Relaxed structures: Cu2InSe2S

One point defect at a time was put into Cu2InSe2S: S-on-Se antisite (next to 2 Cu and 2 In); Se vacancy (next to 3 Cu and 1 In). The perfect cell has 36 atoms. Its lattice was held, and the atoms relaxed.

Cu2InSe2S (Cc), relaxed in PBEsol:
{"group": "Cc", "cell": {"a": 6.825, "b": 11.743, "c": 6.784, "beta": 109.76}, "sites": [["Cu", "4a", 0.0007, 0.0726, 0.999], ["Cu", "4a", 0.0188, 0.2364, 0.5202], ["In", "4a", 0.0335, 0.4085, 0.0276], ["S", "4a", 0.4189, 0.4189, 0.151], ["Se", "4a", 0.3745, 0.096, 0.1191], ["Se", "4a", 0.3825, 0.2694, 0.6493]]}

Cu2InSe2S (Cc), relaxed in r2SCAN+D3(BJ):
{"group": "Cc", "cell": {"a": 6.849, "b": 11.758, "c": 6.804, "beta": 109.9}, "sites": [["Cu", "4a", 0.0003, 0.0726, 0.9992], ["Cu", "4a", 0.0193, 0.2367, 0.5202], ["In", "4a", 0.0332, 0.4082, 0.0271], ["S", "4a", 0.4163, 0.4185, 0.1503], ["Se", "4a", 0.3764, 0.0944, 0.1208], ["Se", "4a", 0.3835, 0.2685, 0.6487]]}

A neutral S-on-Se antisite (next to 2 Cu and 2 In) in Cu2InSe2S (Cc), 36-atom cell, relaxed in r2SCAN:
36
Lattice="-1.136 -5.9144 -6.4313 -1.136 5.9144 -6.4313 9.1966 0 -6.4556" pbc="T T T"
S 6.718 0.966 -17.051
Cu 5.781 -0.873 -16.108
S 5.564 -0.956 -13.853
Se 5.775 2.748 -13.841
Se 2.296 1.121 -13.659
In 7.927 -1.031 -13.076
Cu 4.528 -2.786 -13.015
In 0.999 -1.075 -13.031
Cu 4.617 0.865 -12.882
Se 8.055 3.156 -10.654
Se 4.608 -2.74 -10.617
S 4.389 0.964 -10.628
Se 1.161 3.163 -10.585
Se 8.04 -1.103 -10.465
Se 1.144 -1.107 -10.416
Se 4.593 4.803 -10.439
In 3.28 -4.827 -9.843
Cu -0.07 -3.117 -9.781
Cu 6.827 -3.108 -9.803
In -0.14 1.087 -9.756
In 6.74 1.088 -9.834
Cu 3.384 2.801 -9.779
Cu 3.462 -0.858 -9.641
Se 0.006 -3.156 -7.387
S 3.224 -0.951 -7.393
Se 3.435 2.742 -7.383
S -0.217 4.929 -7.387
S -0.024 1.086 -7.239
Se 6.886 1.121 -7.223
Cu 2.221 -2.794 -6.551
In 5.585 -1.082 -6.621
Cu -1.155 3.007 -6.604
Cu 2.183 0.871 -6.48
Cu -1.127 -5.056 -6.418
S 2.063 0.961 -4.207
Cu 1.152 -0.855 -3.204

A neutral S-on-Se antisite (next to 2 Cu and 2 In) in Cu2InSe2S (Cc), 36-atom cell, relaxed in PBEsol:
36
Lattice="-1.1299 -5.8716 -6.3831 -1.1299 5.8716 -6.3831 9.108 0 -6.4002" pbc="T T T"
S 6.626 0.956 -16.923
Cu 5.713 -0.866 -15.981
S 5.486 -0.946 -13.75
Se 5.723 2.712 -13.735
Se 2.277 1.134 -13.54
In 7.848 -1.022 -12.975
Cu 4.481 -2.763 -12.911
In 0.981 -1.066 -12.937
Cu 4.561 0.857 -12.779
S 4.323 0.953 -10.551
Se 7.984 3.15 -10.574
Se 4.569 -2.703 -10.537
Se 1.153 3.159 -10.509
Se 7.97 -1.115 -10.366
Se 1.137 -1.12 -10.323
Se 4.555 4.748 -10.343
In 3.243 -4.793 -9.77
In 6.671 1.08 -9.758
Cu -0.074 -3.098 -9.707
Cu 6.762 -3.087 -9.721
In -0.145 1.078 -9.686
Cu 3.35 2.778 -9.7
Cu 3.419 -0.85 -9.563
Se 0.011 -3.151 -7.335
S 3.169 -0.939 -7.34
Se 3.41 2.705 -7.328
S -0.241 4.894 -7.336
S -0.017 1.098 -7.171
Se 6.83 1.134 -7.149
In 5.529 -1.072 -6.571
Cu -1.142 2.982 -6.556
Cu 2.2 -2.771 -6.499
Cu -1.126 -5.022 -6.369
Cu 2.148 0.865 -6.431
S 2.022 0.951 -4.181
Cu 1.135 -0.847 -3.176

A neutral S-on-Se antisite (next to 2 Cu and 2 In) in Cu2InSe2S (Cc), 36-atom cell, relaxed in r2SCAN+D3(BJ):
36
Lattice="-1.1269 -5.8789 -6.395 -1.1269 5.8789 -6.395 9.1471 0 -6.4235" pbc="T T T"
S 6.684 0.962 -16.96
Cu 5.754 -0.865 -16.021
S 5.537 -0.952 -13.78
Se 5.75 2.725 -13.766
Se 2.292 1.116 -13.582
In 0.999 -1.07 -12.96
In 7.89 -1.027 -13.007
Cu 4.507 -2.77 -12.944
Cu 4.595 0.857 -12.812
Se 4.587 -2.718 -10.56
S 4.365 0.959 -10.573
Se 8.014 3.143 -10.601
Se 1.16 3.151 -10.527
Se 1.143 -1.102 -10.355
Se 8.001 -1.098 -10.408
Se 4.573 4.773 -10.38
In 3.265 -4.796 -9.792
In 6.706 1.083 -9.783
Cu -0.067 -3.097 -9.727
Cu 6.792 -3.087 -9.75
In -0.135 1.083 -9.703
Cu 3.369 2.786 -9.724
Cu 3.445 -0.85 -9.588
S 3.206 -0.946 -7.353
Se 0.011 -3.143 -7.346
Se 3.421 2.72 -7.343
S -0.217 4.897 -7.347
S -0.017 1.08 -7.196
Se 6.852 1.116 -7.183
In 5.558 -1.078 -6.587
Cu -1.144 2.985 -6.567
Cu 2.211 -2.78 -6.515
Cu -1.119 -5.028 -6.381
Cu 2.172 0.864 -6.446
S 2.049 0.957 -4.187
Cu 1.146 -0.847 -3.186

A neutral Se vacancy (next to 3 Cu and 1 In) in Cu2InSe2S (Cc), 36-atom cell, relaxed in r2SCAN:
35
Lattice="-1.136 -5.9144 -6.4313 -1.136 5.9144 -6.4313 9.1966 0 -6.4556" pbc="T T T"
S 6.593 1.023 -17.111
Cu 5.79 -0.858 -16.121
S 5.563 -0.978 -13.869
Se 5.755 2.752 -13.822
Se 2.325 1.128 -13.622
In 0.991 -1.053 -13.093
Cu 4.509 -2.779 -13.016
In 7.866 -1.101 -12.983
Cu 7.945 3.09 -13.007
Cu 8.012 -5.055 -12.914
Cu 4.664 0.847 -12.918
S 4.441 0.93 -10.68
Se 4.603 -2.739 -10.633
Se 8.071 3.162 -10.628
Se 1.232 -1.149 -10.483
Se 8.046 -1.131 -10.401
Se 4.592 4.833 -10.447
In 3.309 -4.806 -9.803
Cu -0.044 -3.13 -9.798
Cu 6.772 -3.086 -9.75
In 6.767 1.087 -9.831
Cu 3.529 -0.85 -9.636
In -0.486 0.518 -9.647
Cu 3.92 2.759 -9.618
Se -0.05 -3.154 -7.389
S 3.276 -0.912 -7.416
Se 3.412 2.755 -7.365
S -0.236 4.937 -7.326
Se -0.017 1.106 -7.198
Se 6.857 1.135 -7.229
Cu 2.219 -2.794 -7.139
In 5.608 -1.07 -6.617
Cu 2.277 0.842 -6.437
S 2.121 0.957 -4.198
Cu 0.899 -0.403 -3.009

A neutral Se vacancy (next to 3 Cu and 1 In) in Cu2InSe2S (Cc), 36-atom cell, relaxed in PBEsol:
35
Lattice="-1.1299 -5.8716 -6.3831 -1.1299 5.8716 -6.3831 9.108 0 -6.4002" pbc="T T T"
S 6.495 1.044 -16.998
Cu 5.761 -0.833 -15.997
S 5.493 -0.967 -13.772
Se 5.699 2.716 -13.715
Se 2.31 1.13 -13.504
In 0.969 -1.045 -12.996
Cu 4.46 -2.75 -12.919
In 7.787 -1.088 -12.867
Cu 7.868 3.06 -12.906
Cu 7.926 -5.008 -12.816
Cu 4.61 0.834 -12.818
Se 4.556 -2.699 -10.56
S 4.364 0.918 -10.607
Se 8.013 3.158 -10.55
Se 1.235 -1.177 -10.396
Se 7.959 -1.126 -10.29
Se 4.585 4.792 -10.35
In 6.684 1.096 -9.757
In 3.279 -4.774 -9.727
Cu -0.033 -3.119 -9.73
Cu 6.697 -3.051 -9.666
Cu 3.482 -0.841 -9.555
In -0.544 0.423 -9.548
Cu 3.898 2.74 -9.539
S 3.229 -0.9 -7.36
Se -0.053 -3.141 -7.349
Se 3.385 2.718 -7.303
S -0.264 4.904 -7.263
Se 6.797 1.156 -7.158
Cu 2.198 -2.78 -7.101
Se -0.014 1.112 -7.131
In 5.558 -1.056 -6.562
Cu 2.244 0.835 -6.39
S 2.09 0.936 -4.176
Cu 0.874 -0.384 -2.973

A neutral Se vacancy (next to 3 Cu and 1 In) in Cu2InSe2S (Cc), 36-atom cell, relaxed in r2SCAN+D3(BJ):
35
Lattice="-1.1269 -5.8789 -6.395 -1.1269 5.8789 -6.395 9.1471 0 -6.4235" pbc="T T T"
S 6.562 1.018 -17.022
Cu 5.76 -0.849 -16.041
S 5.532 -0.978 -13.803
Se 5.729 2.729 -13.751
Se 2.322 1.122 -13.531
In 0.989 -1.049 -13.018
Cu 4.481 -2.765 -12.949
In 7.827 -1.09 -12.929
Cu 7.902 3.065 -12.93
Cu 7.967 -5.031 -12.848
Cu 4.646 0.834 -12.85
Se 4.579 -2.717 -10.58
S 4.415 0.921 -10.626
Se 8.034 3.146 -10.568
Se 1.232 -1.141 -10.418
Se 8.01 -1.132 -10.355
Se 4.568 4.806 -10.39
In 6.734 1.077 -9.785
In 3.297 -4.771 -9.739
Cu -0.035 -3.107 -9.736
Cu 6.734 -3.067 -9.703
Cu 3.511 -0.843 -9.577
In -0.447 0.573 -9.617
Cu 3.877 2.744 -9.579
S 3.258 -0.908 -7.368
Se -0.042 -3.143 -7.339
Se 3.388 2.733 -7.332
S -0.236 4.898 -7.287
Se -0.008 1.107 -7.159
Se 6.82 1.131 -7.193
Cu 2.21 -2.778 -7.061
In 5.582 -1.065 -6.584
Cu 2.265 0.836 -6.395
S 2.111 0.95 -4.171
Cu 0.905 -0.423 -3.001
